Trigonal NaNbO2 from first principles

NaNbO2 was built from NaNbO2 (P63/mmc) by rearranging the Na and Nb atoms into a pattern of space group P3m1.

Method
Structure relaxed by PBE in the program GPAW. Relaxed separately: the machine-learned potential MACE-MPA-0.

Computing times, on virtual CPUs of a shared server
Method | k-points | One run
PBE (GPAW) | 14×14×3 | 2.9 min on 4 CPUs
SCAN (VASP) | 14×14×3 | not given
MACE-MPA-0 | n/a | under 1 s on 1 CPU
One run is the wall time to compute the 8-atom cell from scratch, at fixed geometry with those k-points, plus any analysis of its bands, orbitals and charges, which differs between methods.

The density of states is a broadened average over interpolated bands, and can be 20% or more from the value at the Fermi level itself.

Structure
The crystal is trigonal (P3m1). Its primitive cell in POSCAR format:
NaNbO2
1.0
2.9507 0 0
-1.4754 2.5554 0
0 0 12.3442
O Na Nb
4 2 2
Direct
0.3333 0.6667 0.361
0.6667 0.3333 0.878
0.3333 0.6667 0.1488
0.6667 0.3333 0.6083
0 0 0.9911
0.3333 0.6667 0.7604
0 0 0.5022
0.6667 0.3333 0.2502

Properties
Property | PBE | MACE-MPA-0
Formation energy (eV/atom) | −1.671 | −1.821
Volume per atom (Å³) | 11.63 | 11.83
Bulk modulus (GPa) | n/a | 119
Density of states at E_F (states/eV per atom) | 0.52 | n/a

It has no band gap in PBE, and the states at the Fermi level are mainly O p and Nb d.

Stability
At 0 K, MACE-MPA-0 finds it unstable, with imaginary vibration in a supercell of 32 atoms (down to 148i cm⁻¹). In PBE another structure, of space group P63/mmc, lies 573 meV/atom lower.